Relaxed structures: MgBrI

In a sheet of MgBrI, one I atom in 12 was replaced by S or Te. All runs used one cell of 36 atoms, in which the atoms and the in-plane lattice relaxed.

A sheet of MgBrI, relaxed in PBEsol (VASP):
36
Lattice="11.9488 6.8986 0 -11.9488 6.8986 0 0 0 16.1757" pbc="T T F"
I -1.991 1.15 6.506
I 1.991 1.15 6.506
I -7.966 4.599 6.506
I -3.983 4.599 6.506
I 0 4.599 6.506
I 3.983 4.599 6.506
I 7.966 4.599 6.506
I -5.974 8.048 6.506
I -1.991 8.048 6.506
I 1.991 8.048 6.506
I 5.974 8.048 6.506
I 0 11.498 6.506
Mg 0 0 8.231
Mg -5.974 3.449 8.231
Mg -1.991 3.449 8.231
Mg 1.991 3.449 8.231
Mg 5.974 3.449 8.231
Mg -7.966 6.899 8.231
Mg -3.983 6.899 8.231
Mg 0 6.899 8.231
Mg 3.983 6.899 8.231
Mg 7.966 6.899 8.231
Mg -1.991 10.348 8.231
Mg 1.991 10.348 8.231
Br -3.983 2.3 9.669
Br 0 2.3 9.669
Br 3.983 2.3 9.669
Br -9.957 5.749 9.669
Br -5.974 5.749 9.669
Br -1.991 5.749 9.669
Br 1.991 5.749 9.669
Br 5.974 5.749 9.669
Br 9.957 5.749 9.669
Br -3.983 9.198 9.669
Br 0 9.198 9.669
Br 3.983 9.198 9.669

S substituting for I in a sheet of MgBrI, 1 in 12, relaxed in PBEsol (VASP):
36
Lattice="11.7856 6.8044 0 -11.7856 6.8044 0 0 0 16.1757" pbc="T T F"
I -3.928 4.536 6.444
I 7.857 4.536 6.444
I -1.964 7.938 6.444
I 1.964 7.939 6.444
I 5.893 7.938 6.444
I -1.906 1.144 6.465
I 0.02 4.481 6.465
I 3.908 4.481 6.465
I -7.895 4.581 6.465
I -5.951 7.948 6.465
I 0.038 11.386 6.465
S 1.964 1.134 6.913
Mg 0.2 0.115 8.241
Mg 1.964 3.172 8.241
Mg -5.926 3.434 8.212
Mg -3.973 6.817 8.212
Mg 0.011 6.76 8.212
Mg 3.917 6.76 8.212
Mg 7.901 6.817 8.212
Mg -8.057 6.92 8.241
Mg -1.931 10.239 8.212
Mg -1.954 3.397 8.255
Mg 5.883 3.397 8.255
Mg 1.964 10.218 8.255
Br 1.964 5.616 9.628
Br -5.94 5.697 9.628
Br -1.994 5.69 9.649
Br 5.922 5.69 9.649
Br 9.868 5.697 9.628
Br -0.002 9.037 9.649
Br 3.931 9.037 9.649
Br -3.897 9.088 9.649
Br 7.825 9.088 9.649
Br -0.091 2.321 9.805
Br 4.02 2.321 9.805
Br 1.964 12.369 9.805

Te substituting for I in a sheet of MgBrI, 1 in 12, spin-polarized, relaxed in PBEsol (VASP):
36
Lattice="11.8791 6.8584 0 -11.8791 6.8584 0 0 0 16.1757" pbc="T T F"
Te 1.98 1.143 6.412
I -1.943 1.149 6.495
I 0.013 4.537 6.495
I 3.946 4.537 6.495
I -7.943 4.601 6.495
I -3.962 4.574 6.488
I 7.922 4.574 6.488
I -5.977 8.008 6.495
I -1.98 8.001 6.483
I 1.98 7.999 6.488
I 5.94 8.001 6.483
I 0.024 11.46 6.495
Mg -5.951 3.443 8.223
Mg -1.979 3.429 8.24
Mg 5.939 3.429 8.24
Mg 0.007 6.842 8.223
Mg 3.953 6.842 8.223
Mg -3.978 6.861 8.223
Mg 7.937 6.861 8.223
Mg -1.969 10.302 8.223
Mg 1.98 10.289 8.24
Mg 0.081 0.047 8.268
Mg 1.98 3.335 8.268
Mg -8.001 6.905 8.268
Br -0.036 2.307 9.745
Br 3.996 2.307 9.745
Br -5.956 5.725 9.662
Br -1.987 5.722 9.663
Br 1.98 5.696 9.662
Br 5.947 5.722 9.663
Br 9.916 5.725 9.662
Br -3.95 9.147 9.663
Br -0.002 9.135 9.663
Br 3.962 9.135 9.663
Br 7.91 9.147 9.663
Br 1.98 12.532 9.745
